Crystal record: HfRu3N4 (Pm-3m)

HfRu3N4 was derived from HfTi3N4 (Pm-3m; itself made from TiN by substitution) by replacing Ti by Ru.

How was it computed?
Our DFT code relaxed the cell in r2SCAN, with our DFT code's soft PAW datasets, plane waves to 500 eV, Gaussian smearing of 0.1 eV. That geometry also served for the hybrid HSE06 (our DFT code). A copy was also relaxed with PBEsol (our DFT code).

Computing times, on virtual CPUs of a shared Intel Xeon server
Method | k-points | One run
r2SCAN (our DFT code) | 9×9×9 | 83 s on 1 CPU
PBEsol (our DFT code) | 9×9×9 | 44 s on 1 CPU
r2SCAN+D3(BJ) (our DFT code) | 9×9×9 | 50 s on 1 CPU
HSE06 (our DFT code) | 7×7×7 | 50 s on 8 CPUs
PBEsol+DMFT (w2dynamics) | 16×16×16 | not given
One run is the wall time to compute the 8-atom cell from scratch, at fixed geometry with those k-points, plus any analysis of its bands, orbitals and charges, which differs between methods. DMFT's k-points and times are for primitive cells, which can have fewer atoms, and one run covers its bands and all the iterations of its loop.

A machine-learned potential finds that this structure, once disturbed, distorts and gains at least 201 meV per atom. r2SCAN tends to overstate a metal's moments. HSE06 tends to make a metal's bands too wide and its moments too large, so a GGA is often nearer to measurement. The spins were started parallel, and another order may lie lower.

Where are the atoms?
data_HfRu3N4
_symmetry_space_group_name_H-M 'Pm-3m'
_symmetry_Int_Tables_number 221
_cell_length_a 4.363
_cell_length_b 4.363
_cell_length_c 4.363
_cell_angle_alpha 90
_cell_angle_beta 90
_cell_angle_gamma 90
loop_
_atom_site_label
_atom_site_fract_x
_atom_site_fract_y
_atom_site_fract_z
N1 0.5 0.5 0.5
N2 0 0 0.5
Ru1 0 0.5 0.5
Hf1 0 0 0

What does the calculation predict?
Property | Method and value
Formation energy (eV/atom) | r2SCAN gives −0.029, PBEsol gives 0.023
Spin moment per atom (μB) | r2SCAN gives 0.37, HSE06 gives 0.33, PBEsol gives 0.29
Volume per atom (Å³) | r2SCAN gives 10.38, PBEsol gives 10.14
Bulk modulus (GPa) | PBEsol gives 313

It has no band gap in r2SCAN, and the states at the Fermi level are mainly Ru d. It has none in HSE06 either. In VASP, PBEsol gives a formation energy of −0.039 eV/atom (while in our DFT code it gives 0.023 eV/atom). The hybrid HISS in our DFT code has no result, as its electronic state failed the program's own checks. Dynamical mean-field theory (PBEsol+DMFT in w2dynamics; U = 4.8 eV and J = 0.62 eV on Ru d; a static U of 6 eV on N p) describes the paramagnet at 600 K. Such results depend on U and J, and some true Mott insulators stay metals. The paramagnet is a Fermi liquid. It has a mass enhancement of 1.5 and no large unscreened d moment.

What is known of its stability?
At 0 K, PBEsol finds it unstable, with imaginary vibration at the zone centre (down to 404i cm⁻¹).